ScPO4 (Cmmm)

This crystal was derived from ScSbO4 (Cmmm; itself a constructed crystal) by replacing Sb by P.

The geometry is from r2SCAN (VASP, 520 eV cutoff) under symmetry constraints. Single-point runs followed with G0W0@r2SCAN (VASP). Values from PBEsol (Quantum ESPRESSO) follow a separate relaxation.

Computing times, on virtual CPUs of a shared Intel Xeon server
Method | k-points | One run
r2SCAN (VASP) | 5×5×8 | not given
PBEsol (Quantum ESPRESSO) | 5×5×8 | 59 s on 1 CPU
HSEsol (VASP) | 3×3×5 | not given
HSE06 (VASP) | 3×3×5 | not given
G0W0@r2SCAN (VASP) | 3×3×5 | not given
QSGW (VASP) | 2×2×3 | not given
One run is the wall time to compute the 6-atom cell from scratch, at fixed geometry with those k-points, plus any analysis of its bands, orbitals and charges, which differs between methods.

A machine-learned potential finds that this structure, once disturbed, distorts and gains at least 387 meV per atom. The G0W0@r2SCAN gap is rough, as its basis and k-mesh aren't fully converged. The formation energy's elemental references include orthorhombic P.

The crystal is orthorhombic (Cmmm). Its primitive cell in fractional coordinates:
a, b, c = 4.527, 4.527, 2.805 Å; α, β, γ = 90°, 90°, 93.41°
O 0.2361 0.2361 0.5
O 0.7639 0.7639 0.5
O 0.6728 0.3272 0
O 0.3272 0.6728 0
Sc 0 0 0
P 0.5 0.5 0.5

Property | r2SCAN | G0W0@r2SCAN | PBEsol
Band gap (eV) | 1.77 | 3.56 | 1.22
Formation energy (eV/atom) | −2.664 | n/a | −2.562
Volume per atom (Å³) | 9.57 | n/a | 9.53
Bulk modulus (GPa) | n/a | n/a | 227

In r2SCAN the gap is direct; the valence edge is mainly O p; the conduction edge is mainly Sc d. QSGW tends to overestimate gaps. The self-consistent QSGW in the program VASP gives a band gap of 4.64 eV.

A sample of this composition has been made, with a cell that fits I41/amd (Spassky et al., 2022).

At 0 K, PBEsol finds no imaginary vibration at the zone centre, though the machine-learned potential MACE-MPA-0 finds it unstable, with imaginary vibration in a supercell of 48 atoms (down to 120i cm⁻¹).